Crystal record: SrCaCdS3 (C2/c)

This crystal was derived from Ca2MgSe3 (Immm) by replacing 50% of the Ca by Sr in an ordered pattern, then replacing Se by S, then replacing Mg by Cd.

Our DFT code relaxed the cell in PBEsol, with our DFT code's soft PAW datasets, plane waves to 420 eV, Gaussian smearing of 0.02 eV. That geometry also served for the hybrid HSE06 (VASP). A copy was also relaxed with the machine-learned potential MACE-MPA-0+D3(BJ).

Computing times, on virtual CPUs of a shared AMD EPYC server
Method | k-points | One run
PBEsol (our DFT code) | 4×4×4 | 33 s on 1 CPU
r2SCAN (our DFT code) | 4×4×4 | 28 s on 1 CPU
TASK (GPAW) | 4×4×4 | not given
M08-HX (VASP) | 2×2×2 | not given
HSE06 (VASP) | 2×2×2 | not given
MACE-MPA-0+D3(BJ) | n/a | under 1 s on 1 CPU
One run is the wall time to compute the 12-atom cell from scratch, at fixed geometry with those k-points, plus any analysis of its bands, orbitals and charges, which differs between methods.

The formation energy's elemental references include the S8 molecule.

Property | Method and value
Band gap (eV) | PBEsol gives 2.12, HSE06 gives 3.27
Formation energy (eV/atom) | PBEsol gives −1.626, MACE-MPA-0+D3(BJ) gives −1.730
Volume per atom (Å³) | PBEsol gives 22.87, MACE-MPA-0+D3(BJ) gives 23.06
Bulk modulus (GPa) | PBEsol gives 62, MACE-MPA-0+D3(BJ) gives 60
Harmonic-mean electron mass (m_e) | PBEsol gives 0.256

In PBEsol the gap is nearly direct; the valence edge is mainly S p; the conduction edge is mainly Cd s and S s. M08-HX typically makes a semiconductor's gap 2.1 eV too wide. The hybrid M08-HX in the program VASP disagrees on the band gap, giving 5.60 eV. TASK in the program GPAW disagrees on the harmonic-mean electron mass, giving 0.418 m_e.

At 0 K, PBEsol finds a vibration that is very soft or unstable.

The crystal is monoclinic, C2/c (No. 15), with a = 7.000 Å, b = 11.922 Å, c = 6.990 Å, β = 109.8°. Its sites are Cd 4e (0, 0.2500, 3/4); Sr 4e (0, 0.0810, 1/4); Ca 4e (0, 0.4139, 1/4); S 4d (1/4, 3/4, 0), 8f (0.263, 0.0935, 0.001).